Relaxed structures: Hf4Co7Ge6

One point defect at a time was put into Hf4Co7Ge6: Co vacancy (4-fold site); Hf-on-Co antisite (6-fold site); Hf vacancy. The perfect cell has 34 atoms. Its lattice was held, and the atoms relaxed.

Hf4Co7Ge6 (Im-3m), relaxed in PBEsol (VASP):
{"group": "Im-3m", "cell": {"a": 7.739}, "sites": [["Co", "2a", 0, 0, 0], ["Co", "12d", 0, 0.25, 0.5], ["Ge", "12e", 0, 0, 0.3176], ["Hf", "8c", 0.25, 0.25, 0.25]]}

A neutral Co vacancy (4-fold site) in Hf4Co7Ge6 (Im-3m), 34-atom cell, relaxed in PBEsol (VASP):
{"group": "P-4m2", "cell": {"a": 7.739, "c": 7.739}, "sites": [["Co", "1b", 0.5, 0.5, 0], ["Co", "1c", 0.5, 0.5, 0.5], ["Co", "1d", 0, 0, 0.5], ["Co", "2g", 0, 0.5, 0.2491], ["Co", "4j", 0, 0.2513, 0.7456], ["Co", "4k", 0.2502, 0.5, 0.7486], ["Ge", "2g", 0, 0.5, 0.5635], ["Ge", "2g", 0, 0.5, 0.931], ["Ge", "4j", 0, 0.1761, 0.2424], ["Ge", "4k", 0.3166, 0.5, 0.2491], ["Hf", "4h", 0.2487, 0.2487, 0], ["Hf", "4i", 0.2489, 0.2489, 0.5]]}

A neutral Hf-on-Co antisite (6-fold site) in Hf4Co7Ge6 (Im-3m), 34-atom cell, relaxed in PBEsol (VASP):
{"group": "Pm-3m", "cell": {"a": 7.739}, "sites": [["Co", "1b", 0.5, 0.5, 0.5], ["Co", "12h", 0, 0.2527, 0.5], ["Ge", "6e", 0, 0, 0.3312], ["Ge", "6f", 0.1837, 0.5, 0.5], ["Hf", "1a", 0, 0, 0], ["Hf", "8g", 0.2468, 0.2468, 0.2468]]}

A neutral Hf vacancy in Hf4Co7Ge6 (Im-3m), 34-atom cell, relaxed in PBEsol (VASP):
{"group": "R-3m", "cell": {"a": 10.945, "c": 13.405}, "sites": [["Co", "6c", 0, 0, 0.243], ["Co", "18f", 0, 0.253, 0], ["Co", "18g", 0, 0.2518, 0.5], ["Ge", "18h", 0.0987, 0.1975, 0.6378], ["Ge", "18h", 0.1064, 0.2127, 0.1418], ["Hf", "3a", 0, 0, 0], ["Hf", "9d", 0, 0.5, 0.5], ["Hf", "9e", 0, 0.5, 0]]}
